Tetragonal LaRhNiGa2 from first principles

LaRhNiGa2 was built from SrRhNiGa2 (I-4m2) by replacing Sr by La.

How was it computed?
The geometry is from r2SCAN (our DFT code, 500 eV cutoff) under symmetry constraints. Values from the hybrid HSE06 (our DFT code) follow a separate relaxation.

Computing times, on virtual CPUs of a shared AMD EPYC server
Method | k-points | One run
r2SCAN (our DFT code) | 10×10×10 | 64 s on 1 CPU
rSCAN (GPAW) | 10×10×10 | not given
TM (VASP) | 10×10×10 | not given
HSE06 (our DFT code) | 8×8×8 | 54 s on 6 CPUs
One run is the wall time to compute the 5-atom cell from scratch, at fixed geometry with those k-points, plus any analysis of its bands, orbitals and charges, which differs between methods.

The properties listed below are for a state with no moment on Ni. The plasma energy is the unscreened one, from the bands' slopes on the Fermi surface, which was sampled on a fine grid of its own, and not on the k-mesh. It is not the plasmon's energy, which is shifted by transitions between bands. Among metals that have been measured, Drude fits to optical data mostly come within 10% of such values for simple and noble metals. They are up to about 40% lower for transition metals and their compounds, and lower still for strongly correlated ones. The mean over directions is a root mean square, and can be far from the value in any one direction: here the values in the basal plane and along c differ by a factor of up to 1.6. The resistivity is only the part that phonons cause in a perfect, ordered crystal, by the Boltzmann equation with harmonic phonons and no thermal expansion. In tests, half of 74 compounds measured 1.1 to 2 times r2SCAN's value, or 1.2 to 2.1 times PBEsol's, in part from their defects. A quarter measured more, carbides often several times as much, and a few about a third less than was computed. The mean over directions is the inverse of the mean conductivity, and is near a polycrystal's value. HSE06 tends to make a metal's bands too wide and its moments too large, so a GGA is often nearer to measurement.

Where are the atoms?
The crystal is tetragonal (I-4m2). Its primitive cell in POSCAR format:
LaRhNiGa2
1.0
0 -4.1619 0
-4.1619 0 0
2.081 -2.081 -5.2593
Ni Ga La Rh
1 2 1 1
Direct
0.25 0.25 0.5
0.3692 0.6308 0.2616
0.6308 0.3692 0.7384
0 0 0
0.75 0.75 0.5

What is known of its stability?
At 0 K, r2SCAN finds no imaginary vibration in a supercell of 135 atoms.

What does the calculation predict?
Property | Method and value
Formation energy (eV/atom) | r2SCAN gives −0.700, HSE06 gives −0.761
Volume per atom (Å³) | r2SCAN gives 18.22, HSE06 gives 18.24
Resistivity from phonons at 300 K (mean over directions), in μΩ cm | r2SCAN gives 39.1
Drude plasma energy (mean over directions), in eV | r2SCAN gives 4.31

It has no band gap in r2SCAN. It has none in HSE06 either.